Relaxed structures: YNbO4

One point defect at a time was put into YNbO4: O vacancy (4-fold site); Nb vacancy; F interstitial. The perfect cell has 24 atoms. Its lattice was held, and the atoms relaxed.

A neutral F interstitial in YNbO4 (P2/c), 24-atom cell, spin-polarized, relaxed in PBEsol:
25
Lattice="4.8013 0 5.0046 -5.0827 5.3956 0.2705 -5.0827 -5.3956 0.2705" pbc="T T T"
Y -3.632 -1.334 0.193
Nb -6.194 -3.773 0.332
Y -8.715 -1.211 0.464
O 0.145 0.414 0.748
O -4.923 0.427 1.02
O -2.484 2.524 1.183
O -2.346 -3.082 1.368
O -5.061 -2.362 1.612
O -5.051 2.969 1.702
O -2.492 -0.526 1.957
O -7.538 -0.428 2.314
Y 1.222 1.274 2.592
Nb -1.232 -1.683 2.696
F -1.232 1.451 2.696
Nb -1.232 3.721 2.696
Y -3.685 1.274 2.799
O 0.029 -0.526 3.434
O -5.091 -0.428 3.618
O -0.118 -3.082 4.023
O -2.496 -2.427 3.96
O -2.485 3.034 4.05
O 0.02 2.524 4.208
O 2.46 0.427 4.372
O -2.608 0.414 4.643
Nb -1.352 1.622 5.33
